VSiTe (P4/nmm)

The starting structure is a calculated one from the Alexandria database (agm002188489).

r2SCAN+D3(BJ): meta-GGA DFT (our DFT code), gave the structure
HSE06+D3(BJ): hybrid DFT (our DFT code), at the r2SCAN+D3(BJ) geometry
rVV10: plane-wave DFT (our DFT code), relaxed for itself
LDA: plane-wave DFT (VASP), at the r2SCAN+D3(BJ) geometry

Computing times, on virtual CPUs of a shared AMD EPYC server
Method | k-points | One run
r2SCAN+D3(BJ) (our DFT code) | 11×11×4 | 45 s on 1 CPU
r2SCAN+D3(BJ) (GPAW) | 11×11×4 | not given
rVV10 (our DFT code) | 11×11×4 | 29 s on 1 CPU
LDA (VASP) | 11×11×4 | not given
r2SCAN (our DFT code) | 11×11×4 | 28 s on 1 CPU
rMS-RPBEl (VASP) | 11×11×4 | not given
HSE06+D3(BJ) (our DFT code) | 10×10×4 | 46 s on 6 CPUs
PBEsol+DMFT (w2dynamics) | 10×10×4 | not given
One run is the wall time to compute the 6-atom cell from scratch, at fixed geometry with those k-points, plus any analysis of its bands, orbitals and charges, which differs between methods. DMFT's k-points and times are for primitive cells, which can have fewer atoms, and one run covers its bands and all the iterations of its loop.

HSE06+D3(BJ) tends to make a metal's bands too wide and its moments too large, so a GGA is often nearer to measurement. The density of states is a broadened average over interpolated bands, and can be 20% or more from the value at the Fermi level itself. The k-mesh alone can make changes of about 3% in the density of states, so its trend here is hardly resolved.

Tetragonal, P4/nmm (No. 129, origin choice 1), with a = 3.430 Å, c = 9.563 Å
Si 2a (0, 0, 0)
V 2c (1/2, 0, 0.192)
Te 2c (0, 1/2, 0.331)

Formation energy (eV/atom): r2SCAN+D3(BJ) gives −0.369, rVV10 gives −0.230
Volume per atom (Å³): r2SCAN+D3(BJ) gives 18.75, rVV10 gives 19.73
Bulk modulus (GPa): rVV10 gives 58
Density of states at E_F (states/eV per atom): r2SCAN+D3(BJ) gives 0.59, HSE06+D3(BJ) gives 0.42, rVV10 gives 0.71, LDA gives 0.69
Shear modulus (GPa): rVV10 gives 31
Highest phonon at Γ (cm⁻¹): rVV10 gives 418

It has no band gap in r2SCAN+D3(BJ), and the states at the Fermi level are mainly V d. It has none in HSE06+D3(BJ) either. Dynamical mean-field theory (PBEsol+DMFT in w2dynamics; U = 4.9 eV and J = 0.64 eV on V d; a static U of 2 eV on Te p) describes the paramagnet at 600 K. Such results depend on U and J, and some true Mott insulators stay metals. The paramagnet is a Fermi liquid. It has a mass enhancement of 1.3 and no large unscreened d moment.

At 0 K, rVV10 finds no imaginary vibration at the zone centre.